Relaxed structures: MgCdZnS3

In MgCdZnS3, every Mg atom was replaced by Be or Ca. Each began in the structure of MgCdZnS3, and the atoms and the lattice relaxed within its symmetry.

MgCdZnS3 (Cm), relaxed in PBEsol+U (Quantum ESPRESSO):
{"group": "Cm", "cell": {"a": 13.174, "b": 3.96, "c": 5.631, "beta": 115.27}, "sites": [["Cd", "2a", 0.0021, 0, 0.0049], ["Mg", "2a", 0.3304, 0, 0.3291], ["S", "2a", 0.0041, 0.5, 0.7318], ["S", "2a", 0.171, 0, 0.4431], ["S", "2a", 0.3247, 0.5, 0.0728], ["Zn", "2a", 0.1677, 0.5, 0.6683]]}

MgCdZnS3 (Cm), relaxed in MS0 (VASP):
{"group": "Cm", "cell": {"a": 13.227, "b": 3.975, "c": 5.682, "beta": 115.31}, "sites": [["Cd", "2a", 0.4983, 0.5, 0.9958], ["Mg", "2a", 0.1698, 0.5, 0.671], ["S", "2a", 0.1761, 0, 0.9247], ["S", "2a", 0.3281, 0.5, 0.5563], ["S", "2a", 0.4964, 0, 0.2719], ["Zn", "2a", 0.3314, 0, 0.3304]]}

BeCdZnS3 (Cm), relaxed in PBEsol (our DFT code):
{"group": "Cm", "cell": {"a": 12.494, "b": 3.721, "c": 5.402, "beta": 115.55}, "sites": [["Be", "2a", 0.331, 0, 0.3281], ["Cd", "2a", 0.4962, 0.5, 0.9897], ["S", "2a", 0.1868, 0, 0.9397], ["S", "2a", 0.3225, 0.5, 0.527], ["S", "2a", 0.4907, 0, 0.2927], ["Zn", "2a", 0.1728, 0.5, 0.6727]]}

CaCdZnS3 (Cm), relaxed in PBEsol (our DFT code):
{"group": "Cm", "cell": {"a": 13.653, "b": 4.053, "c": 5.827, "beta": 115.12}, "sites": [["Ca", "2a", 0.33, 0, 0.3276], ["Cd", "2a", 0.0056, 0, 0.003], ["S", "2a", 0.0162, 0.5, 0.2702], ["S", "2a", 0.158, 0, 0.8682], ["S", "2a", 0.3258, 0.5, 0.6187], ["Zn", "2a", 0.1643, 0.5, 0.6621]]}

CaCdZnS3 (Cm), relaxed in PBEsol+U (Quantum ESPRESSO):
{"group": "Cm", "cell": {"a": 13.672, "b": 4.064, "c": 5.836, "beta": 115.13}, "sites": [["Ca", "2a", 0.3301, 0, 0.3281], ["Cd", "2a", 0.0055, 0, 0.0031], ["S", "2a", 0.0155, 0.5, 0.2691], ["S", "2a", 0.1584, 0, 0.87], ["S", "2a", 0.3262, 0.5, 0.6175], ["Zn", "2a", 0.1643, 0.5, 0.662]]}

CaCdZnS3 (Cm), relaxed in r2SCAN+D3(BJ)-ATM (our DFT code):
{"group": "Cm", "cell": {"a": 13.714, "b": 4.069, "c": 5.853, "beta": 115.14}, "sites": [["Ca", "2a", 0.33, 0, 0.3274], ["Cd", "2a", 0.0057, 0, 0.0029], ["S", "2a", 0.0161, 0.5, 0.2712], ["S", "2a", 0.1584, 0, 0.8686], ["S", "2a", 0.3255, 0.5, 0.618], ["Zn", "2a", 0.1644, 0.5, 0.662]]}

CaCdZnS3 (Cm), relaxed in MS0 (VASP):
{"group": "Cm", "cell": {"a": 13.827, "b": 4.111, "c": 5.9, "beta": 115.15}, "sites": [["Ca", "2a", 0.3295, 0, 0.3276], ["Cd", "2a", 0.006, 0, 0.0043], ["S", "2a", 0.0164, 0.5, 0.2707], ["S", "2a", 0.1576, 0, 0.867], ["S", "2a", 0.3258, 0.5, 0.6201], ["Zn", "2a", 0.1648, 0.5, 0.6602]]}
